Relaxed structures: TaW4

In TaW4, every Ta atom was replaced by Al, Ti or Nb. Each began in the structure of TaW4, and the atoms and the lattice relaxed within its symmetry.

TaW4 (I4/m), relaxed in r2SCAN (our DFT code):
{"group": "I4/m", "cell": {"a": 7.139, "c": 3.189}, "sites": [["Ta", "2a", 0, 0, 0], ["W", "8h", 0.1012, 0.697, 0.5]]}

TaW4 (I4/m), relaxed in PBEsol (our DFT code):
{"group": "I4/m", "cell": {"a": 7.104, "c": 3.172}, "sites": [["Ta", "2a", 0, 0, 0], ["W", "8h", 0.101, 0.6973, 0.5]]}

TaW4 (I4/m), relaxed in vdW-DF-cx (VASP):
{"group": "I4/m", "cell": {"a": 7.106, "c": 3.173}, "sites": [["Ta", "2a", 0, 0, 0], ["W", "8h", 0.1011, 0.6971, 0.5]]}

TaW4 (I4/m), relaxed in HSE06 (our DFT code):
{"group": "I4/m", "cell": {"a": 7.127, "c": 3.183}, "sites": [["Ta", "2a", 0, 0, 0], ["W", "8h", 0.1014, 0.6966, 0.5]]}

TaW4 (I4/m), relaxed in HISS (our DFT code):
{"group": "I4/m", "cell": {"a": 7.115, "c": 3.176}, "sites": [["Ta", "2a", 0, 0, 0], ["W", "8h", 0.1016, 0.6964, 0.5]]}

AlW4 (I4/m), relaxed in r2SCAN (our DFT code):
{"group": "I4/m", "cell": {"a": 7.015, "c": 3.18}, "sites": [["Al", "2a", 0, 0, 0], ["W", "8h", 0.1085, 0.6939, 0.5]]}

AlW4 (I4/m), relaxed in PBEsol (our DFT code):
{"group": "I4/m", "cell": {"a": 6.99, "c": 3.165}, "sites": [["Al", "2a", 0, 0, 0], ["W", "8h", 0.1083, 0.694, 0.5]]}

AlW4 (I4/m), relaxed in vdW-DF-cx (VASP):
{"group": "I4/m", "cell": {"a": 6.991, "c": 3.165}, "sites": [["Al", "2a", 0, 0, 0], ["W", "8h", 0.1085, 0.6938, 0.5]]}

AlW4 (I4/m), relaxed in HISS (our DFT code):
{"group": "I4/m", "cell": {"a": 6.981, "c": 3.17}, "sites": [["Al", "2a", 0, 0, 0], ["W", "8h", 0.1088, 0.6937, 0.5]]}

TiW4 (I4/m), relaxed in r2SCAN (our DFT code):
{"group": "I4/m", "cell": {"a": 7.084, "c": 3.155}, "sites": [["Ti", "2a", 0, 0, 0], ["W", "8h", 0.103, 0.697, 0.5]]}

TiW4 (I4/m), relaxed in PBEsol (our DFT code):
{"group": "I4/m", "cell": {"a": 7.044, "c": 3.137}, "sites": [["Ti", "2a", 0, 0, 0], ["W", "8h", 0.1023, 0.6978, 0.5]]}

TiW4 (I4/m), relaxed in vdW-DF-cx (VASP):
{"group": "I4/m", "cell": {"a": 7.045, "c": 3.136}, "sites": [["Ti", "2a", 0, 0, 0], ["W", "8h", 0.1024, 0.6978, 0.5]]}

TiW4 (I4/m), relaxed in HISS (our DFT code):
{"group": "I4/m", "cell": {"a": 7.061, "c": 3.145}, "sites": [["Ti", "2a", 0, 0, 0], ["W", "8h", 0.1041, 0.6962, 0.5]]}

NbW4 (I4/m), relaxed in PBEsol (our DFT code):
{"group": "I4/m", "cell": {"a": 7.102, "c": 3.17}, "sites": [["Nb", "2a", 0, 0, 0], ["W", "8h", 0.1002, 0.6977, 0.5]]}

NbW4 (I4/m), relaxed in vdW-DF-cx (VASP):
{"group": "I4/m", "cell": {"a": 7.109, "c": 3.172}, "sites": [["Nb", "2a", 0, 0, 0], ["W", "8h", 0.1004, 0.6972, 0.5]]}

NbW4 (I4/m), relaxed in HSE06 (our DFT code):
{"group": "I4/m", "cell": {"a": 7.125, "c": 3.18}, "sites": [["Nb", "2a", 0, 0, 0], ["W", "8h", 0.1005, 0.6973, 0.5]]}

NbW4 (I4/m), relaxed in HISS (our DFT code):
{"group": "I4/m", "cell": {"a": 7.112, "c": 3.174}, "sites": [["Nb", "2a", 0, 0, 0], ["W", "8h", 0.1008, 0.6971, 0.5]]}
